Relaxed structures: GeO2

In GeO2, one Ge atom in 16 was replaced by P, Se or Sn. All runs used one cell of 48 atoms, in which the atoms and the lattice relaxed.

GeO2 (P42/mnm), relaxed in LDA (VASP):
{"group": "P4_2/mnm", "cell": {"a": 4.41, "c": 2.897}, "sites": [["Ge", "2a", 0, 0, 0], ["O", "4g", 0.1943, 0.1943, 0.5]]}

GeO2 (P42/mnm), relaxed in r2SCAN+D3(BJ) (our DFT code):
{"group": "P4_2/mnm", "cell": {"a": 4.398, "c": 2.867}, "sites": [["Ge", "2a", 0, 0, 0], ["O", "4g", 0.1942, 0.1942, 0.5]]}

P substituting for Ge in GeO2 (P42/mnm), 1 in 16, relaxed in r2SCAN (our DFT code):
{"group": "Fmmm", "cell": {"a": 11.486, "b": 12.458, "c": 12.524}, "sites": [["Ge", "4b", 0, 0, 0.5], ["Ge", "8c", 0, 0.25, 0.25], ["Ge", "8f", 0.25, 0.25, 0.25], ["Ge", "8g", 0.2477, 0, 0], ["Ge", "16n", 0.1239, 0, 0.2523], ["Ge", "16o", 0.1252, 0.2477, 0], ["O", "8h", 0, 0.1428, 0], ["O", "8h", 0, 0.1567, 0.5], ["O", "16k", 0.25, 0.0963, 0.25], ["O", "16m", 0, 0.0974, 0.2522], ["O", "16n", 0.1135, 0, 0.0921], ["O", "16n", 0.126, 0, 0.4035], ["O", "16o", 0.2498, 0.152, 0], ["O", "32p", 0.1249, 0.2485, 0.1526], ["P", "4a", 0, 0, 0]]}

P substituting for Ge in GeO2 (P42/mnm), 1 in 16, relaxed in PBEsol (our DFT code):
{"group": "Fmmm", "cell": {"a": 11.538, "b": 12.504, "c": 12.571}, "sites": [["Ge", "4b", 0, 0, 0.5], ["Ge", "8c", 0, 0.25, 0.25], ["Ge", "8f", 0.25, 0.25, 0.25], ["Ge", "8g", 0.2474, 0, 0], ["Ge", "16n", 0.1239, 0, 0.2523], ["Ge", "16o", 0.1251, 0.2475, 0], ["O", "8h", 0, 0.1426, 0], ["O", "8h", 0, 0.157, 0.5], ["O", "16k", 0.25, 0.0961, 0.25], ["O", "16m", 0, 0.0973, 0.2524], ["O", "16n", 0.1131, 0, 0.0919], ["O", "16n", 0.1261, 0, 0.4037], ["O", "16o", 0.2498, 0.1521, 0], ["O", "32p", 0.125, 0.2484, 0.1527], ["P", "4a", 0, 0, 0]]}

P substituting for Ge in GeO2 (P42/mnm), 1 in 16, relaxed in r2SCAN+D3(BJ) (our DFT code):
{"group": "Fmmm", "cell": {"a": 11.473, "b": 12.422, "c": 12.485}, "sites": [["Ge", "4b", 0, 0, 0.5], ["Ge", "8c", 0, 0.25, 0.25], ["Ge", "8f", 0.25, 0.25, 0.25], ["Ge", "8g", 0.2478, 0, 0], ["Ge", "16n", 0.1239, 0, 0.2521], ["Ge", "16o", 0.1252, 0.2478, 0], ["O", "8h", 0, 0.1427, 0], ["O", "8h", 0, 0.1565, 0.5], ["O", "16k", 0.25, 0.0964, 0.25], ["O", "16m", 0, 0.0976, 0.2521], ["O", "16n", 0.1135, 0, 0.0923], ["O", "16n", 0.126, 0, 0.4033], ["O", "16o", 0.2498, 0.1519, 0], ["O", "32p", 0.1249, 0.2485, 0.1524], ["P", "4a", 0, 0, 0]]}

P substituting for Ge in GeO2 (P42/mnm), 1 in 16, relaxed in LDA (CP2K):
{"group": "Fmmm", "cell": {"a": 11.423, "b": 12.345, "c": 12.412}, "sites": [["Ge", "4b", 0, 0, 0.5], ["Ge", "8c", 0, 0.25, 0.25], ["Ge", "8f", 0.25, 0.25, 0.25], ["Ge", "8g", 0.2479, 0, 0], ["Ge", "16n", 0.1239, 0, 0.2525], ["Ge", "16o", 0.1253, 0.2479, 0], ["O", "8h", 0, 0.1435, 0], ["O", "8h", 0, 0.157, 0.5], ["O", "16k", 0.25, 0.096, 0.25], ["O", "16m", 0, 0.0971, 0.2523], ["O", "16n", 0.1141, 0, 0.0922], ["O", "16n", 0.126, 0, 0.4038], ["O", "16o", 0.2497, 0.1524, 0], ["O", "32p", 0.1249, 0.2484, 0.1529], ["P", "4a", 0, 0, 0]]}

Se substituting for Ge in GeO2 (P42/mnm), 1 in 16, relaxed in r2SCAN (our DFT code):
{"group": "Fmmm", "cell": {"a": 11.562, "b": 12.515, "c": 12.548}, "sites": [["Ge", "4b", 0, 0, 0.5], ["Ge", "8c", 0, 0.25, 0.25], ["Ge", "8f", 0.25, 0.25, 0.25], ["Ge", "8g", 0.2467, 0, 0.5], ["Ge", "16n", 0.1257, 0, 0.2531], ["Ge", "16o", 0.1257, 0.249, 0.5], ["O", "8i", 0, 0, 0.1599], ["O", "8i", 0, 0, 0.3496], ["O", "16j", 0.25, 0.25, 0.0975], ["O", "16m", 0, 0.2479, 0.0964], ["O", "16n", 0.2496, 0, 0.1533], ["O", "16o", 0.1238, 0.097, 0.5], ["O", "16o", 0.1339, 0.0997, 0], ["O", "32p", 0.1249, 0.1532, 0.2511], ["Se", "4a", 0, 0, 0]]}

Se substituting for Ge in GeO2 (P42/mnm), 1 in 16, relaxed in PBEsol (our DFT code):
{"group": "Fmmm", "cell": {"a": 11.614, "b": 12.564, "c": 12.595}, "sites": [["Ge", "4b", 0, 0, 0.5], ["Ge", "8c", 0, 0.25, 0.25], ["Ge", "8f", 0.25, 0.25, 0.25], ["Ge", "8g", 0.2469, 0, 0.5], ["Ge", "16n", 0.1257, 0, 0.253], ["Ge", "16o", 0.1257, 0.249, 0.5], ["O", "8i", 0, 0, 0.1596], ["O", "8i", 0, 0, 0.3493], ["O", "16j", 0.25, 0.25, 0.0973], ["O", "16m", 0, 0.2479, 0.0962], ["O", "16n", 0.2495, 0, 0.1534], ["O", "16o", 0.1239, 0.0968, 0.5], ["O", "16o", 0.1332, 0.0993, 0], ["O", "32p", 0.1249, 0.1533, 0.2511], ["Se", "4a", 0, 0, 0]]}

Se substituting for Ge in GeO2 (P42/mnm), 1 in 16, relaxed in r2SCAN+D3(BJ) (our DFT code):
{"group": "Fmmm", "cell": {"a": 11.547, "b": 12.478, "c": 12.511}, "sites": [["Ge", "4b", 0, 0, 0.5], ["Ge", "8c", 0, 0.25, 0.25], ["Ge", "8f", 0.25, 0.25, 0.25], ["Ge", "8g", 0.2467, 0, 0.5], ["Ge", "16n", 0.1257, 0, 0.2531], ["Ge", "16o", 0.1257, 0.249, 0.5], ["O", "8i", 0, 0, 0.1598], ["O", "8i", 0, 0, 0.3497], ["O", "16j", 0.25, 0.25, 0.0976], ["O", "16m", 0, 0.2479, 0.0965], ["O", "16n", 0.2496, 0, 0.1532], ["O", "16o", 0.1238, 0.0971, 0.5], ["O", "16o", 0.134, 0.0998, 0], ["O", "32p", 0.1249, 0.1531, 0.2511], ["Se", "4a", 0, 0, 0]]}

Se substituting for Ge in GeO2 (P42/mnm), 1 in 16, relaxed in LDA (CP2K):
{"group": "Fmmm", "cell": {"a": 11.498, "b": 12.398, "c": 12.435}, "sites": [["Ge", "4b", 0, 0, 0.5], ["Ge", "8c", 0, 0.25, 0.25], ["Ge", "8f", 0.25, 0.25, 0.25], ["Ge", "8g", 0.2466, 0, 0.5], ["Ge", "16n", 0.1257, 0, 0.2532], ["Ge", "16o", 0.1258, 0.249, 0.5], ["O", "8i", 0, 0, 0.1607], ["O", "8i", 0, 0, 0.3495], ["O", "16j", 0.25, 0.25, 0.0972], ["O", "16m", 0, 0.2476, 0.0961], ["O", "16n", 0.2497, 0, 0.1536], ["O", "16o", 0.1238, 0.0967, 0.5], ["O", "16o", 0.1345, 0.0995, 0], ["O", "32p", 0.1249, 0.1535, 0.2512], ["Se", "4a", 0, 0, 0]]}

Sn substituting for Ge in GeO2 (P42/mnm), 1 in 16, relaxed in r2SCAN (our DFT code):
{"group": "Fmmm", "cell": {"a": 11.569, "b": 12.519, "c": 12.562}, "sites": [["Ge", "4b", 0, 0, 0.5], ["Ge", "8c", 0, 0.25, 0.25], ["Ge", "8f", 0.25, 0.25, 0.25], ["Ge", "8g", 0.2463, 0, 0.5], ["Ge", "16n", 0.1255, 0, 0.2537], ["Ge", "16o", 0.1262, 0.2491, 0.5], ["O", "8i", 0, 0, 0.1614], ["O", "8i", 0, 0, 0.3503], ["O", "16j", 0.25, 0.25, 0.0976], ["O", "16m", 0, 0.2474, 0.0963], ["O", "16n", 0.2495, 0, 0.1534], ["O", "16o", 0.1237, 0.0971, 0.5], ["O", "16o", 0.1349, 0.1005, 0], ["O", "32p", 0.1249, 0.1532, 0.2514], ["Sn", "4a", 0, 0, 0]]}

Sn substituting for Ge in GeO2 (P42/mnm), 1 in 16, relaxed in PBEsol (our DFT code):
{"group": "Fmmm", "cell": {"a": 11.623, "b": 12.569, "c": 12.611}, "sites": [["Ge", "4b", 0, 0, 0.5], ["Ge", "8c", 0, 0.25, 0.25], ["Ge", "8f", 0.25, 0.25, 0.25], ["Ge", "8g", 0.2463, 0, 0.5], ["Ge", "16n", 0.1256, 0, 0.2537], ["Ge", "16o", 0.1261, 0.2491, 0.5], ["O", "8i", 0, 0, 0.1615], ["O", "8i", 0, 0, 0.3501], ["O", "16j", 0.25, 0.25, 0.0974], ["O", "16m", 0, 0.2472, 0.0961], ["O", "16n", 0.2494, 0, 0.1535], ["O", "16o", 0.1237, 0.0969, 0.5], ["O", "16o", 0.1348, 0.1003, 0], ["O", "32p", 0.1249, 0.1534, 0.2515], ["Sn", "4a", 0, 0, 0]]}

Sn substituting for Ge in GeO2 (P42/mnm), 1 in 16, relaxed in LDA (VASP):
{"group": "Fmmm", "cell": {"a": 11.669, "b": 12.519, "c": 12.557}, "sites": [["Ge", "4b", 0, 0, 0.5], ["Ge", "8c", 0, 0.25, 0.25], ["Ge", "8f", 0.25, 0.25, 0.25], ["Ge", "8g", 0.2466, 0, 0.5], ["Ge", "16n", 0.1256, 0, 0.2536], ["Ge", "16o", 0.1261, 0.2491, 0.5], ["O", "8i", 0, 0, 0.161], ["O", "8i", 0, 0, 0.3501], ["O", "16j", 0.25, 0.25, 0.0977], ["O", "16m", 0, 0.2472, 0.0965], ["O", "16n", 0.2493, 0, 0.1532], ["O", "16o", 0.1238, 0.0972, 0.5], ["O", "16o", 0.1343, 0.1005, 0], ["O", "32p", 0.1249, 0.1531, 0.2515], ["Sn", "4a", 0, 0, 0]]}

Sn substituting for Ge in GeO2 (P42/mnm), 1 in 16, relaxed in r2SCAN+D3(BJ) (our DFT code):
{"group": "Fmmm", "cell": {"a": 11.554, "b": 12.482, "c": 12.526}, "sites": [["Ge", "4b", 0, 0, 0.5], ["Ge", "8c", 0, 0.25, 0.25], ["Ge", "8f", 0.25, 0.25, 0.25], ["Ge", "8g", 0.2463, 0, 0.5], ["Ge", "16n", 0.1256, 0, 0.2537], ["Ge", "16o", 0.1261, 0.2491, 0.5], ["O", "8i", 0, 0, 0.1613], ["O", "8i", 0, 0, 0.3504], ["O", "16j", 0.25, 0.25, 0.0978], ["O", "16m", 0, 0.2474, 0.0964], ["O", "16n", 0.2495, 0, 0.1532], ["O", "16o", 0.1237, 0.0972, 0.5], ["O", "16o", 0.1349, 0.1006, 0], ["O", "32p", 0.1249, 0.1531, 0.2515], ["Sn", "4a", 0, 0, 0]]}
